Relaxed structures: Y5NiTe4

In Y5NiTe4, a fraction x of the Ni atoms was replaced by Fe. Every composition used one cell of 20 atoms with 2 of these sites, and the atoms and the lattice relaxed.

Y5NiTe4 (I4/m), relaxed in r2SCAN (our DFT code):
{"group": "I4/m", "cell": {"a": 9.654, "c": 6.107}, "sites": [["Ni", "2b", 0, 0, 0.5], ["Te", "8h", 0.0883, 0.6912, 0], ["Y", "2a", 0, 0, 0], ["Y", "8h", 0.0911, 0.7425, 0.5]]}

Y10FeNiTe8 (P4/m), relaxed in PBEsol (our DFT code):
{"group": "P4/m", "cell": {"a": 9.479, "c": 6.03}, "sites": [["Fe", "1b", 0, 0, 0.5], ["Ni", "1c", 0.5, 0.5, 0], ["Te", "4j", 0.0861, 0.3115, 0], ["Te", "4k", 0.1902, 0.5876, 0.5], ["Y", "1a", 0, 0, 0], ["Y", "1d", 0.5, 0.5, 0.5], ["Y", "4j", 0.2386, 0.5963, 0], ["Y", "4k", 0.0893, 0.2508, 0.5]]}

Y10FeNiTe8 (P4/m), relaxed in vdW-DF3-opt2 (Quantum ESPRESSO):
{"group": "P4/m", "cell": {"a": 9.55, "c": 6.069}, "sites": [["Fe", "1b", 0, 0, 0.5], ["Ni", "1c", 0.5, 0.5, 0], ["Te", "4j", 0.0865, 0.3112, 0], ["Te", "4k", 0.1905, 0.5882, 0.5], ["Y", "1a", 0, 0, 0], ["Y", "1d", 0.5, 0.5, 0.5], ["Y", "4j", 0.2398, 0.5956, 0], ["Y", "4k", 0.089, 0.2499, 0.5]]}

Y10FeNiTe8 (P4/m), relaxed in HSE06 (our DFT code):
{"group": "P4/m", "cell": {"a": 9.632, "c": 6.085}, "sites": [["Fe", "1b", 0, 0, 0.5], ["Ni", "1c", 0.5, 0.5, 0], ["Te", "4j", 0.0875, 0.311, 0], ["Te", "4k", 0.1905, 0.5929, 0.5], ["Y", "1a", 0, 0, 0], ["Y", "1d", 0.5, 0.5, 0.5], ["Y", "4j", 0.243, 0.5928, 0], ["Y", "4k", 0.086, 0.2465, 0.5]]}

Y5FeTe4 (I4/m), relaxed in r2SCAN (our DFT code):
{"group": "I4/m", "cell": {"a": 9.676, "c": 6.115}, "sites": [["Fe", "2b", 0, 0, 0.5], ["Te", "8h", 0.0937, 0.6908, 0], ["Y", "2a", 0, 0, 0], ["Y", "8h", 0.0867, 0.7528, 0.5]]}

Y5FeTe4 (I4/m), relaxed in PBEsol (our DFT code):
{"group": "I4/m", "cell": {"a": 9.489, "c": 6.034}, "sites": [["Fe", "2b", 0, 0, 0.5], ["Te", "8h", 0.0888, 0.6888, 0], ["Y", "2a", 0, 0, 0], ["Y", "8h", 0.0902, 0.7494, 0.5]]}

Y5FeTe4 (I4/m), relaxed in vdW-DF3-opt2 (Quantum ESPRESSO):
{"group": "I4/m", "cell": {"a": 9.562, "c": 6.073}, "sites": [["Fe", "2b", 0, 0, 0.5], ["Te", "8h", 0.0895, 0.6892, 0], ["Y", "2a", 0, 0, 0], ["Y", "8h", 0.0898, 0.7504, 0.5]]}

Y5FeTe4 (I4/m), relaxed in HSE06 (our DFT code):
{"group": "I4/m", "cell": {"a": 9.63, "c": 6.083}, "sites": [["Fe", "2b", 0, 0, 0.5], ["Te", "8h", 0.0924, 0.6892, 0], ["Y", "2a", 0, 0, 0], ["Y", "8h", 0.0875, 0.7534, 0.5]]}
